Relaxed structures: TaWN2

Films of TaWN2 were cut with (010) or (110) faces. Each has the bulk's composition, and bare surfaces. Indices refer to the conventional cell of the ordered crystal (Cmc21). On the hexagonal axes of the simpler crystal in which Ta and W aren't told apart, (010) is of the type {11-20} and (110) is of the type {11-22}. The in-plane lattice was held at the bulk's, and all atoms relaxed.

TaWN2 (Cmc21), relaxed in r2SCAN+D3(BJ):
{"group": "Cmc2_1", "cell": {"a": 5.732, "b": 5.774, "c": 5.014}, "sites": [["N", "8b", 0.2481, 0.3759, 0.6667], ["Ta", "4a", 0, 0.3729, 0.9994], ["W", "4a", 0, 0.1271, 0.5005]]}

The (010) surface of TaWN2 (Cmc21), 8.7 Å film, relaxed in r2SCAN:
24
Lattice="5.7472 0 0 0 5.0299 0 0 0 20.2199" pbc="T T F"
N 1.464 0.939 6.619
N 4.283 0.939 6.619
Ta 2.874 2.453 6.572
W 0 2.384 6.651
Ta 0 5.006 7.848
W 2.874 0.003 7.883
N 1.447 3.366 7.957
N 4.3 3.366 7.957
N 1.438 0.831 9.387
N 4.309 0.831 9.387
Ta 0 2.519 9.41
W 2.874 2.513 9.402
Ta 2.874 0.004 10.809
N 1.436 3.346 10.833
N 4.311 3.346 10.833
W 0 5.028 10.818
N 1.427 0.851 12.263
N 4.32 0.851 12.263
W 0 2.518 12.337
Ta 2.874 2.491 12.372
N 1.409 3.454 13.601
N 4.338 3.454 13.601
W 2.874 4.899 13.569
Ta 0 4.968 13.648

The (010) surface of TaWN2 (Cmc21), 8.7 Å film, relaxed in PBEsol:
24
Lattice="5.7216 0 0 0 5.0067 0 0 0 20.2199" pbc="T T F"
N 1.46 0.933 6.632
N 4.262 0.933 6.632
Ta 2.861 2.446 6.583
W 0 2.371 6.671
W 2.861 0.012 7.893
Ta 0 4.987 7.868
N 1.441 3.351 7.96
N 4.28 3.351 7.96
N 1.431 0.825 9.39
N 4.291 0.825 9.39
Ta 0 2.503 9.412
W 2.861 2.498 9.4
Ta 2.861 0 10.808
N 1.43 3.328 10.83
N 4.292 3.328 10.83
W 0 5.002 10.82
N 1.42 0.848 12.26
N 4.302 0.848 12.26
W 0 2.515 12.327
Ta 2.861 2.483 12.352
W 2.861 4.874 13.549
N 1.401 3.436 13.588
N 4.321 3.436 13.588
Ta 0 4.949 13.637

The (010) surface of TaWN2 (Cmc21), 8.7 Å film, relaxed in r2SCAN+D3(BJ):
24
Lattice="5.7328 0 0 0 5.0135 0 0 0 20.2199" pbc="T T F"
N 1.46 0.933 6.619
N 4.272 0.933 6.619
Ta 2.866 2.448 6.571
W 0 2.379 6.65
W 2.866 0.004 7.888
Ta 0 4.99 7.853
N 1.443 3.354 7.96
N 4.289 3.354 7.96
N 1.435 0.828 9.388
N 4.298 0.828 9.388
Ta 0 2.51 9.411
W 2.866 2.505 9.402
Ta 2.866 0.004 10.809
N 1.432 3.335 10.832
N 4.301 3.335 10.832
W 0 5.012 10.818
N 1.423 0.847 12.26
N 4.31 0.847 12.26
W 0 2.51 12.332
Ta 2.866 2.484 12.367
N 1.406 3.44 13.601
N 4.327 3.44 13.601
W 2.866 4.886 13.57
Ta 0 4.954 13.649

The (110) surface of TaWN2 (Cmc21), 12.2 Å film, relaxed in r2SCAN+D3(BJ):
24
Lattice="4.0683 0 0 0 5.0135 0 0 0 24.16" pbc="T T F"
W 0.502 2.454 6.608
N 2.343 3.279 6.581
Ta 1.528 5.005 7.444
N 3.519 0.846 7.596
Ta 2.533 2.511 8.525
N 0.49 3.362 8.536
W 3.568 0.027 9.522
N 1.52 0.846 9.549
W 0.534 2.52 10.561
N 2.56 3.352 10.568
Ta 1.564 0.017 11.561
N 3.598 0.848 11.566
Ta 2.605 2.524 12.599
N 0.572 3.355 12.594
W 3.635 0.014 13.599
N 1.61 0.846 13.592
W 0.602 2.533 14.638
N 2.649 3.353 14.611
Ta 1.637 0.004 15.635
N 3.679 0.856 15.624
N 0.651 3.352 16.564
Ta 2.641 2.498 16.716
N 1.826 0.773 17.579
W 3.668 4.96 17.552
